Relaxed structures: CaIn2SnO6

Hydrostatic pressure was applied to CaIn2SnO6. The atoms and the lattice relaxed at each pressure.

CaIn2SnO6 (R3), relaxed in HSE06:
{"group": "R3", "cell": {"a": 5.519, "c": 14.744}, "sites": [["Ca", "3a", 0, 0, 0.9997], ["In", "3a", 0, 0, 0.2152], ["In", "3a", 0, 0, 0.7203], ["O", "9b", 0.0109, 0.3566, 0.7827], ["O", "9b", 0.0642, 0.6905, 0.2751], ["Sn", "3a", 0, 0, 0.5127]]}

CaIn2SnO6 (R3), relaxed in r2SCAN+SOC:
{"group": "R3", "cell": {"a": 5.53, "c": 14.739}, "sites": [["Ca", "3a", 0, 0, 0.0002], ["In", "3a", 0, 0, 0.2796], ["In", "3a", 0, 0, 0.7846], ["O", "9b", 0.0231, 0.7302, 0.3914], ["O", "9b", 0.0246, 0.3452, 0.5509], ["Sn", "3a", 0, 0, 0.4874]]}

CaIn2SnO6 (R3), relaxed in HISS:
{"group": "R3", "cell": {"a": 5.484, "c": 14.658}, "sites": [["Ca", "3a", 0, 0, 0.9997], ["In", "3a", 0, 0, 0.2151], ["In", "3a", 0, 0, 0.72], ["O", "9b", 0.01, 0.3551, 0.783], ["O", "9b", 0.0657, 0.6923, 0.275], ["Sn", "3a", 0, 0, 0.5126]]}

CaIn2SnO6 (R3), at 3 GPa, relaxed in HSE06:
{"group": "R3", "cell": {"a": 5.492, "c": 14.616}, "sites": [["Ca", "3a", 0, 0, 0.0004], ["In", "3a", 0, 0, 0.2795], ["In", "3a", 0, 0, 0.7844], ["O", "9b", 0.0232, 0.7302, 0.3913], ["O", "9b", 0.0241, 0.3449, 0.5509], ["Sn", "3a", 0, 0, 0.4876]]}

CaIn2SnO6 (R3), at 3 GPa, relaxed in PBEsol:
{"group": "R3", "cell": {"a": 5.503, "c": 14.58}, "sites": [["Ca", "3a", 0, 0, 0.0002], ["In", "3a", 0, 0, 0.2788], ["In", "3a", 0, 0, 0.7836], ["O", "9b", 0.0205, 0.728, 0.3909], ["O", "9b", 0.0274, 0.3477, 0.5517], ["Sn", "3a", 0, 0, 0.4881]]}

CaIn2SnO6 (R3), at 3 GPa, relaxed in r2SCAN:
{"group": "R3", "cell": {"a": 5.504, "c": 14.61}, "sites": [["Ca", "3a", 0, 0, 0.0005], ["In", "3a", 0, 0, 0.2792], ["In", "3a", 0, 0, 0.7842], ["O", "9b", 0.0225, 0.7297, 0.3911], ["O", "9b", 0.0254, 0.3458, 0.5512], ["Sn", "3a", 0, 0, 0.4878]]}

CaIn2SnO6 (R3), at 3 GPa, relaxed in r2SCAN+SOC:
{"group": "R3", "cell": {"a": 5.504, "c": 14.608}, "sites": [["Ca", "3a", 0, 0, 0.9995], ["In", "3a", 0, 0, 0.2158], ["In", "3a", 0, 0, 0.7208], ["O", "9b", 0.0125, 0.3587, 0.7822], ["O", "9b", 0.063, 0.6892, 0.2756], ["Sn", "3a", 0, 0, 0.5122]]}

CaIn2SnO6 (R3), at 3 GPa, relaxed in HISS:
{"group": "R3", "cell": {"a": 5.46, "c": 14.541}, "sites": [["Ca", "3a", 0, 0, 0.9996], ["In", "3a", 0, 0, 0.2154], ["In", "3a", 0, 0, 0.7203], ["O", "9b", 0.0107, 0.356, 0.7827], ["O", "9b", 0.0651, 0.6916, 0.2752], ["Sn", "3a", 0, 0, 0.5123]]}

CaIn2SnO6 (R3), at 6 GPa, relaxed in HSE06:
{"group": "R3", "cell": {"a": 5.468, "c": 14.495}, "sites": [["Ca", "3a", 0, 0, 0.0006], ["In", "3a", 0, 0, 0.2791], ["In", "3a", 0, 0, 0.7841], ["O", "9b", 0.0226, 0.7297, 0.3911], ["O", "9b", 0.0249, 0.3456, 0.5511], ["Sn", "3a", 0, 0, 0.488]]}

CaIn2SnO6 (R3), at 6 GPa, relaxed in PBEsol:
{"group": "R3", "cell": {"a": 5.479, "c": 14.445}, "sites": [["Ca", "3a", 0, 0, 0.0006], ["In", "3a", 0, 0, 0.2784], ["In", "3a", 0, 0, 0.7832], ["O", "9b", 0.02, 0.7276, 0.3907], ["O", "9b", 0.0283, 0.3484, 0.5519], ["Sn", "3a", 0, 0, 0.4886]]}

CaIn2SnO6 (R3), at 6 GPa, relaxed in r2SCAN:
{"group": "R3", "cell": {"a": 5.481, "c": 14.484}, "sites": [["Ca", "3a", 0, 0, 0.9993], ["In", "3a", 0, 0, 0.2161], ["In", "3a", 0, 0, 0.7211], ["O", "9b", 0.013, 0.3202, 0.1152], ["O", "9b", 0.0626, 0.6887, 0.2758], ["Sn", "3a", 0, 0, 0.5118]]}

CaIn2SnO6 (R3), at 6 GPa, relaxed in r2SCAN+SOC:
{"group": "R3", "cell": {"a": 5.48, "c": 14.483}, "sites": [["Ca", "3a", 0, 0, 0.0007], ["In", "3a", 0, 0, 0.2788], ["In", "3a", 0, 0, 0.7839], ["O", "9b", 0.022, 0.7293, 0.3909], ["O", "9b", 0.0262, 0.3465, 0.5514], ["Sn", "3a", 0, 0, 0.4882]]}

CaIn2SnO6 (R3), at 6 GPa, relaxed in HISS:
{"group": "R3", "cell": {"a": 5.439, "c": 14.424}, "sites": [["Ca", "3a", 0, 0, 0.0007], ["In", "3a", 0, 0, 0.2794], ["In", "3a", 0, 0, 0.7843], ["O", "9b", 0.0235, 0.3447, 0.5508], ["O", "9b", 0.0244, 0.7313, 0.3912], ["Sn", "3a", 0, 0, 0.4881]]}

CaIn2SnO6 (R3), at 9 GPa, relaxed in HSE06:
{"group": "R3", "cell": {"a": 5.447, "c": 14.378}, "sites": [["Ca", "3a", 0, 0, 0.9991], ["In", "3a", 0, 0, 0.2163], ["In", "3a", 0, 0, 0.7212], ["O", "9b", 0.0128, 0.3204, 0.1153], ["O", "9b", 0.0626, 0.6888, 0.2758], ["Sn", "3a", 0, 0, 0.5116]]}

CaIn2SnO6 (R3), at 9 GPa, relaxed in PBEsol:
{"group": "R3", "cell": {"a": 5.457, "c": 14.315}, "sites": [["Ca", "3a", 0, 0, 0.999], ["In", "3a", 0, 0, 0.2173], ["In", "3a", 0, 0, 0.7221], ["O", "9b", 0.0134, 0.3176, 0.1145], ["O", "9b", 0.0607, 0.6863, 0.2762], ["Sn", "3a", 0, 0, 0.511]]}

CaIn2SnO6 (R3), at 9 GPa, relaxed in r2SCAN:
{"group": "R3", "cell": {"a": 5.459, "c": 14.363}, "sites": [["Ca", "3a", 0, 0, 0.0011], ["In", "3a", 0, 0, 0.2784], ["In", "3a", 0, 0, 0.7835], ["O", "9b", 0.0216, 0.7289, 0.3907], ["O", "9b", 0.027, 0.3471, 0.5517], ["Sn", "3a", 0, 0, 0.4886]]}

CaIn2SnO6 (R3), at 9 GPa, relaxed in r2SCAN+SOC:
{"group": "R3", "cell": {"a": 5.459, "c": 14.363}, "sites": [["Ca", "3a", 0, 0, 0.0011], ["In", "3a", 0, 0, 0.2784], ["In", "3a", 0, 0, 0.7835], ["O", "9b", 0.0216, 0.7289, 0.3907], ["O", "9b", 0.027, 0.3471, 0.5517], ["Sn", "3a", 0, 0, 0.4886]]}

CaIn2SnO6 (R3), at 9 GPa, relaxed in HISS:
{"group": "R3", "cell": {"a": 5.419, "c": 14.317}, "sites": [["Ca", "3a", 0, 0, 0.9992], ["In", "3a", 0, 0, 0.216], ["In", "3a", 0, 0, 0.7209], ["O", "9b", 0.012, 0.3576, 0.7823], ["O", "9b", 0.0641, 0.6905, 0.2756], ["Sn", "3a", 0, 0, 0.5116]]}

CaIn2SnO6 (R3), at 12 GPa, relaxed in HSE06:
{"group": "R3", "cell": {"a": 5.427, "c": 14.265}, "sites": [["Ca", "3a", 0, 0, 0.9988], ["In", "3a", 0, 0, 0.2166], ["In", "3a", 0, 0, 0.7216], ["O", "9b", 0.013, 0.3198, 0.115], ["O", "9b", 0.0623, 0.6884, 0.276], ["Sn", "3a", 0, 0, 0.5113]]}

CaIn2SnO6 (R3), at 12 GPa, relaxed in PBEsol:
{"group": "R3", "cell": {"a": 5.438, "c": 14.187}, "sites": [["Ca", "3a", 0, 0, 0.9986], ["In", "3a", 0, 0, 0.2177], ["In", "3a", 0, 0, 0.7227], ["O", "9b", 0.0136, 0.317, 0.1142], ["O", "9b", 0.0605, 0.686, 0.2764], ["Sn", "3a", 0, 0, 0.5106]]}

CaIn2SnO6 (R3), at 12 GPa, relaxed in r2SCAN:
{"group": "R3", "cell": {"a": 5.44, "c": 14.245}, "sites": [["Ca", "3a", 0, 0, 0.0015], ["In", "3a", 0, 0, 0.278], ["In", "3a", 0, 0, 0.7831], ["O", "9b", 0.0213, 0.7287, 0.3905], ["O", "9b", 0.0278, 0.3478, 0.5519], ["Sn", "3a", 0, 0, 0.489]]}

CaIn2SnO6 (R3), at 12 GPa, relaxed in r2SCAN+SOC:
{"group": "R3", "cell": {"a": 5.44, "c": 14.245}, "sites": [["Ca", "3a", 0, 0, 0.0014], ["In", "3a", 0, 0, 0.278], ["In", "3a", 0, 0, 0.7831], ["O", "9b", 0.0213, 0.7287, 0.3905], ["O", "9b", 0.0278, 0.3477, 0.5519], ["Sn", "3a", 0, 0, 0.489]]}

CaIn2SnO6 (R3), at 12 GPa, relaxed in HISS:
{"group": "R3", "cell": {"a": 5.4, "c": 14.211}, "sites": [["Ca", "3a", 0, 0, 0.9989], ["In", "3a", 0, 0, 0.2164], ["In", "3a", 0, 0, 0.7213], ["O", "9b", 0.0124, 0.3207, 0.1154], ["O", "9b", 0.0638, 0.6901, 0.2758], ["Sn", "3a", 0, 0, 0.5112]]}
